Monoclinic Ti2CrMn2Fe from first principles

Ti2CrMn2Fe was derived from Zr2CrMn3 (R-3m) by replacing 33.3% of the Mn by Fe in an ordered pattern, then replacing Zr by Ti.

r2SCAN: meta-GGA DFT, gave the structure
PBEsol: plane-wave DFT, relaxed for itself
MACE-MPA-0: machine-learned potential, relaxed for itself

Computing times, on virtual CPUs of a shared AMD EPYC server
Method | k-points | One run
r2SCAN | 9×9×8 | 3.3 min on 1 CPU
PBEsol | 9×9×8 | 98 s on 1 CPU
r2SCAN+rVV10 | 9×9×8 | 81 s on 2 CPUs
MACE-MPA-0 | n/a | under 1 s on 1 CPU
PBEsol+DMFT (w2dynamics) | 8×8×8 | not given
One run is the wall time to compute the 6-atom cell from scratch, at fixed geometry with those k-points, plus any analysis of its bands, orbitals and charges, which differs between methods. DMFT's k-points and times are for primitive cells, which can have fewer atoms, and one run covers its bands and all the iterations of its loop.

r2SCAN tends to overstate a metal's moments. The formation energy's elemental references include antiferromagnetic fcc Mn. Bulk Ti2CrMn2Fe was computed with parallel spins. At its relaxed geometry under PBEsol, one antiparallel start ends within 15 meV per magnetic atom, so the true order is left open. That test may not hold for r2SCAN, which finds much larger moments.

data_Ti2CrMn2Fe
_symmetry_space_group_name_H-M 'C2/m'
_symmetry_Int_Tables_number 12
_cell_length_a 8.151
_cell_length_b 5.004
_cell_length_c 4.758
_cell_angle_alpha 90
_cell_angle_beta 123.41
_cell_angle_gamma 90
loop_
_atom_site_label
_atom_site_fract_x
_atom_site_fract_y
_atom_site_fract_z
Cr1 0 0 0
Fe1 0 0 0.5
Mn1 0.25 0.25 0
Ti1 0.3743 0 0.6241

Property | r2SCAN | PBEsol | MACE-MPA-0
Formation energy (eV/atom) | n/a | −0.277 | −0.268
Spin moment per atom (μB) | n/a | 0.32 | n/a
Volume per atom (Å³) | n/a | 12.37 | 13.02
Bulk modulus (GPa) | n/a | 210 | 176

The hybrid HSE06 in a DFT program has no result, as its electronic state failed the program's own checks. The hybrid HISS in a DFT program has no result, as its electronic state failed the program's own checks. Dynamical mean-field theory (PBEsol+DMFT in w2dynamics; U = 4.5 eV and J = 0.7 eV on Cr d; U = 6.6 eV and J = 0.82 eV on Fe d; U = 6 eV and J = 0.76 eV on Mn d; U = 3.7 eV and J = 0.57 eV on Ti d) describes the paramagnet at 600 K. Such results depend on U and J. The paramagnet is a Fermi liquid. It has a mass enhancement of 1.8 and unscreened d moments of up to 0.8 μB.

At 0 K, r2SCAN finds no imaginary vibration at the zone centre.